Computed properties of Ti4NiAl (I422)

This crystal was derived from Zr4NiAl (I422) by replacing Zr by Ti.

How was it computed?
r2SCAN: meta-GGA DFT (our DFT code), gave the structure
HSE06: hybrid DFT (our DFT code), relaxed for itself

Computing times, on virtual CPUs of a shared AMD EPYC server
Method | k-points | One run
r2SCAN (our DFT code) | 9×9×9 | 53 s on 1 CPU
rMS-RPBEl (VASP) | 9×9×9 | not given
r2SCAN+rVV10 (our DFT code) | 9×9×9 | 30 s on 1 CPU
HSE06 (our DFT code) | 7×7×7 | 79 s on 4 CPUs
One run is the wall time to compute the 6-atom cell from scratch, at fixed geometry with those k-points, plus any analysis of its bands, orbitals and charges, which differs between methods.

The properties listed below are for a state with no moment on Ni. The plasma energy is the unscreened one, from the bands' slopes on the Fermi surface, which was sampled on a fine grid of its own, and not on the k-mesh. It is not the plasmon's energy, which is shifted by transitions between bands. Among metals that have been measured, Drude fits to optical data mostly come within 10% of such values for simple and noble metals. They are up to about 40% lower for transition metals and their compounds, and lower still for strongly correlated ones. The mean over directions is a root mean square, and can be far from the value in any one direction: here the values in the basal plane and along c differ by a factor of up to 1.7. The product ρλ of resistivity and mean free path follows from the Fermi surface alone, which was sampled on a fine grid of its own, and not on the k-mesh. It assumes one mean free path λ for all electrons, and gives neither ρ nor λ by itself. The smaller it is, the less resistivity a thin film's or wire's surfaces add. As a guide to real films it is rough: among metals that have been measured, fits to resistivity against thickness match it for some, and are larger for most, at times tenfold. The mean over directions is a harmonic one, and can be far from the value in any one direction: here the values in the basal plane and along c differ by a factor of up to 2.1. HSE06 tends to make a metal's bands too wide and its moments too large, so a GGA is often nearer to measurement.

Where are the atoms?
The crystal is tetragonal (I422). Its primitive cell in extended XYZ format, in Å:
6
Lattice="-3.1448 3.1448 2.4048 3.1448 -3.1448 2.4048 3.1448 3.1448 -2.4048" pbc="T T T"
Al 0 0 2.405
Ni 0 0 0
Ti 2.186 -0.959 1.202
Ti 0.959 2.186 1.202
Ti 4.103 0.959 1.202
Ti -0.959 4.103 1.202

What is known of its stability?
At 0 K, PBEsol in our DFT code finds it unstable, with imaginary vibration at the zone centre (down to 36i cm⁻¹), though HSE06 finds no imaginary vibration at the zone centre.

What does the calculation predict?
Property | Method and value
Formation energy (eV/atom) | r2SCAN gives −0.182, HSE06 gives −0.143
Volume per atom (Å³) | r2SCAN gives 15.86, HSE06 gives 15.76
Drude plasma energy (mean over directions), in eV | r2SCAN gives 2.41
Resistivity times mean free path, ρλ (mean over directions), in 10⁻¹⁶ Ω m² | r2SCAN gives 15.1

It has no band gap in r2SCAN, and the states at the Fermi level are mainly Ti d. It has none in HSE06 either.